Relaxed structures: MgPbSSe

In MgPbSSe, every Pb atom was replaced by Ge, Cd or Sn. Each began in the structure of MgPbSSe, and the atoms and the lattice relaxed within its symmetry.

MgGeSSe (R3m), relaxed in PBEsol (GPAW):
{"group": "R3m", "cell": {"a": 3.837, "c": 18.727}, "sites": [["Ge", "3a", 0, 0, 0.002], ["Mg", "3a", 0, 0, 0.4937], ["S", "3a", 0, 0, 0.7552], ["Se", "3a", 0, 0, 0.2491]]}

MgCdSSe (R3m), relaxed in PBEsol (GPAW):
{"group": "R3m", "cell": {"a": 3.836, "c": 18.751}, "sites": [["Cd", "3a", 0, 0, 0.9973], ["Mg", "3a", 0, 0, 0.5041], ["S", "3a", 0, 0, 0.2461], ["Se", "3a", 0, 0, 0.7524]]}

MgSnSSe (R3m), relaxed in PBEsol (GPAW):
{"group": "R3m", "cell": {"a": 3.955, "c": 19.653}, "sites": [["Mg", "3a", 0, 0, 0.5054], ["S", "3a", 0, 0, 0.2387], ["Se", "3a", 0, 0, 0.758], ["Sn", "3a", 0, 0, 0.9979]]}

MgSnSSe (R3m), held on the lattice of MgPbSSe, relaxed in PBEsol (GPAW):
{"group": "R3m", "cell": {"a": 3.982, "c": 19.978}, "sites": [["Mg", "3a", 0, 0, 0.5061], ["S", "3a", 0, 0, 0.2382], ["Se", "3a", 0, 0, 0.7573], ["Sn", "3a", 0, 0, 0.9984]]}
